Trigonal HfZr3I8 from first principles

This crystal was built from ZrCl2 (R3m) by replacing 25% of the Zr by Hf in an ordered pattern, then replacing Cl by I.

Method
The geometry is from HSE06+D3 (VASP, 520 eV cutoff) under symmetry constraints. Values from r2SCAN+D3(BJ) (our DFT code) and the machine-learned potential SevenNet-0+D3(BJ) follow a separate relaxation.

Computing times, on virtual CPUs of a shared AMD EPYC server
Method | k-points | One run
HSE06+D3 (VASP) | 2×2×2 | not given
r2SCAN+D3(BJ) (our DFT code) | 5×5×5 | 2.6 min on 1 CPU
GLLB-SC (GPAW) | 5×5×5 | not given
v2-sregTM (VASP) | 5×5×5 | not given
DD-PBE0 (our DFT code) | 3×3×3 | 76 s on 2 CPUs
SevenNet-0+D3(BJ) | n/a | under 1 s on 1 CPU
One run is the wall time to compute the 12-atom cell from scratch, at fixed geometry with those k-points, plus any analysis of its bands, orbitals and charges, which differs between methods. One run of DD-PBE0 (our DFT code) leaves out the run for its permittivity. Semilocal runs correct the energies, forces and stresses of HSE06+D3 (VASP) for a coarse k-mesh, and a single run's time leaves them out.

Spin-orbit coupling is left out of the properties listed below, though the crystal holds I. The formation energy's elemental references include the I2 molecule. HSE06+D3 (VASP): In tests on layered crystals, this functional mostly had a layer's own lattice within 1%, but put the layers 2 to 3% too far apart. The HSE06+D3 k-mesh is coarse, which can put its gap about 0.1 eV off.

Structure
data_HfZr3I8
_symmetry_space_group_name_H-M 'R3m'
_symmetry_Int_Tables_number 160
_cell_length_a 7.513
_cell_length_b 7.513
_cell_length_c 22.6
_cell_angle_alpha 90
_cell_angle_beta 90
_cell_angle_gamma 120
loop_
_atom_site_label
_atom_site_fract_x
_atom_site_fract_y
_atom_site_fract_z
I1 0 0 0.2472
I2 0.5011 0.0022 0.2485
I3 0.3312 0.1656 0.085
I4 0 0 0.4197
Hf1 0 0 0.0001
Zr1 0.003 0.5015 0.0001

Hf has 6 I at 2.89 Å; Zr has 6 I at 2.90 to 2.91 Å.

Properties
Property | HSE06+D3 | r2SCAN+D3(BJ) | SevenNet-0+D3(BJ)
Band gap (eV) | 0.92 | 0.68 | n/a
Formation energy (eV/atom) | n/a | −1.214 | −1.185
Volume per atom (Å³) | 30.68 | 30.70 | 31.49
Harmonic-mean electron mass (m_e) | n/a | 0.533 | n/a
Harmonic-mean hole mass (m_e) | n/a | 0.54 | n/a
Highest TO phonon at Γ (cm⁻¹) | 236 | 227 | 193

In HSE06+D3 the gap is direct.

Stability
At 0 K, HSE06+D3 finds no imaginary vibration at the zone centre, though SevenNet-0+D3(BJ) finds a vibration that is very soft or unstable.